Relaxed structures: MoSeTe

The amount of Br in a sheet of MoSeTe was varied, by putting it in place of one Te atom (site 1 of 2) in cells of 36, 24 and 12 atoms. In each cell the atoms and the in-plane lattice relaxed.

A sheet of MoSeTe, relaxed in r2SCAN+SOC:
6
Lattice="0 -6.1359 0 3.3853 0 0 0 0 16.9793" pbc="T T F"
Te 0 -1.624 6.527
Se 1.693 -4.653 7.337
Mo 1.693 -2.26 8.522
Mo 0 -6.116 8.694
Te 0 -3.733 10.218
Se 1.693 -0.622 10.43

Br substituting for Te (site 1 of 2) in a sheet of MoSeTe, 8.33% Br, relaxed in r2SCAN:
36
Lattice="10.1548 6.118 0 -10.1548 6.118 0 0 0 16.9793" pbc="T T F"
Te -6.757 4.505 6.523
Te -3.368 4.508 6.52
Te 0 4.514 6.52
Te 3.368 4.508 6.52
Te 6.757 4.505 6.523
Br 0 10.603 6.68
Se -1.681 1.474 7.33
Se 1.681 1.474 7.33
Se -5.082 7.608 7.332
Se -1.687 7.606 7.331
Se 1.687 7.606 7.331
Se 5.082 7.608 7.332
Mo -5.07 3.875 8.509
Mo -1.686 3.863 8.517
Mo 1.686 3.863 8.517
Mo 5.07 3.875 8.509
Mo -1.698 9.994 8.517
Mo 1.698 9.994 8.517
Mo 0 0.012 8.693
Mo -6.755 6.138 8.689
Mo -3.367 6.141 8.689
Mo 0 6.123 8.704
Mo 3.367 6.141 8.689
Mo 6.755 6.138 8.689
Te -3.388 2.392 10.215
Te 0 2.371 10.208
Te 3.388 2.392 10.215
Te -3.373 8.519 10.213
Te 0 8.495 10.216
Te 3.373 8.519 10.213
Se -8.455 5.488 10.423
Se -5.069 5.496 10.425
Se -1.694 5.486 10.436
Se 1.694 5.486 10.436
Se 5.069 5.496 10.425
Se 8.455 5.488 10.423

Br substituting for Te (site 1 of 2) in a sheet of MoSeTe, 8.33% Br, relaxed in PBEsol:
36
Lattice="9.9186 6.0859 0 -9.9186 6.0859 0 0 0 16.9793" pbc="T T F"
Te -6.592 4.497 6.515
Te -3.29 4.497 6.516
Te 0 4.511 6.523
Te 3.29 4.497 6.516
Te 6.592 4.497 6.515
Br 0 10.563 6.713
Se -1.647 1.488 7.333
Se 1.647 1.488 7.333
Se -4.96 7.589 7.322
Se -1.651 7.573 7.339
Se 1.651 7.573 7.339
Se 4.96 7.589 7.322
Mo -4.951 3.841 8.515
Mo -1.651 3.831 8.523
Mo 1.651 3.831 8.523
Mo 4.951 3.841 8.515
Mo -1.68 9.923 8.518
Mo 1.68 9.923 8.518
Mo 0 0.023 8.689
Mo -6.598 6.121 8.681
Mo -3.326 6.118 8.685
Mo 0 6.095 8.704
Mo 3.326 6.118 8.685
Mo 6.598 6.121 8.681
Te -3.317 2.366 10.211
Te 0 2.35 10.199
Te 3.317 2.366 10.211
Te 0 8.437 10.202
Te -3.308 8.455 10.21
Te 3.308 8.455 10.21
Se -8.256 5.441 10.424
Se -4.966 5.45 10.438
Se -1.669 5.449 10.436
Se 1.669 5.449 10.436
Se 4.966 5.45 10.438
Se 8.256 5.441 10.424

Br substituting for Te (site 1 of 2) in a sheet of MoSeTe, 12.5% Br, relaxed in r2SCAN:
24
Lattice="6.8037 6.1021 0 -6.8037 6.1021 0 0 0 16.9793" pbc="T T F"
Te -3.364 4.501 6.5
Te 0 4.493 6.514
Te 3.364 4.501 6.5
Br 0 10.56 6.73
Se -1.709 7.588 7.312
Se 1.709 7.588 7.312
Se -5.12 7.558 7.354
Se 5.12 7.558 7.354
Mo -1.689 3.857 8.51
Mo 1.689 3.857 8.51
Mo -1.817 9.96 8.518
Mo 1.817 9.96 8.518
Mo -3.346 6.13 8.682
Mo 0 6.119 8.69
Mo 3.346 6.13 8.682
Mo 0 12.199 8.709
Te 0 2.37 10.2
Te -3.399 8.506 10.228
Te 0 8.519 10.157
Te 3.399 8.506 10.228
Se -5.072 5.469 10.417
Se -1.686 5.484 10.434
Se 1.686 5.484 10.434
Se 5.072 5.469 10.417

Br substituting for Te (site 1 of 2) in a sheet of MoSeTe, 12.5% Br, relaxed in PBEsol:
24
Lattice="6.6196 6.0816 0 -6.6196 6.0816 0 0 0 16.9793" pbc="T T F"
Te -3.292 4.499 6.503
Te 0 4.501 6.525
Te 3.292 4.499 6.503
Br 0 10.556 6.712
Se -4.965 7.573 7.341
Se -1.654 7.571 7.335
Se 1.654 7.571 7.335
Se 4.965 7.573 7.341
Mo -1.669 3.833 8.517
Mo 1.669 3.833 8.517
Mo -1.7 9.918 8.511
Mo 1.7 9.918 8.511
Mo 0 0.028 8.681
Mo -3.29 6.117 8.678
Mo 0 6.102 8.698
Mo 3.29 6.117 8.678
Te 0 2.354 10.186
Te -3.296 8.449 10.216
Te 0 8.442 10.192
Te 3.296 8.449 10.216
Se -4.957 5.438 10.419
Se -1.659 5.44 10.438
Se 1.659 5.44 10.438
Se 4.957 5.438 10.419

Br substituting for Te (site 1 of 2) in a sheet of MoSeTe, 25% Br, relaxed in r2SCAN:
12
Lattice="-6.8003 0 0 3.4002 -6.0898 0 0 0 16.9793" pbc="T T F"
Te -3.4 -1.567 6.483
Br 0 -1.656 6.72
Se -1.727 -4.622 7.311
Se 1.727 -4.622 7.311
Mo -5.019 -2.237 8.511
Mo -1.781 -2.237 8.511
Mo -3.4 -6.074 8.691
Mo 0 -6.054 8.668
Te -3.4 -3.705 10.223
Te 0 -3.696 10.193
Se -5.086 -0.63 10.416
Se -1.714 -0.63 10.416

Br substituting for Te (site 1 of 2) in a sheet of MoSeTe, 25% Br, relaxed in PBEsol:
12
Lattice="-6.6442 0 0 3.3221 -6.0527 0 0 0 16.9793" pbc="T T F"
Te -3.322 -1.545 6.492
Br 0 -1.619 6.729
Se -1.678 -4.578 7.309
Se 1.678 -4.578 7.309
Mo -4.925 -2.235 8.51
Mo -1.719 -2.235 8.51
Mo -3.322 -6.021 8.679
Mo 0 -6.01 8.669
Te -3.322 -3.7 10.212
Te 0 -3.694 10.199
Se -4.973 -0.644 10.419
Se -1.671 -0.644 10.419

Br substituting for Te (site 1 of 2) in a sheet of MoSeTe, 25% Br, relaxed in r2SCAN+SOC:
12
Lattice="-6.8061 0 0 3.403 -6.0888 0 0 0 16.9793" pbc="T T F"
Te -3.403 -1.565 6.48
Br 0 -1.658 6.721
Se -1.73 -4.623 7.312
Se 1.73 -4.623 7.312
Mo -5.02 -2.237 8.511
Mo -1.786 -2.237 8.511
Mo -3.403 -6.075 8.691
Mo 0 -6.052 8.667
Te -3.403 -3.703 10.225
Te 0 -3.691 10.192
Se -5.09 -0.63 10.416
Se -1.716 -0.63 10.416
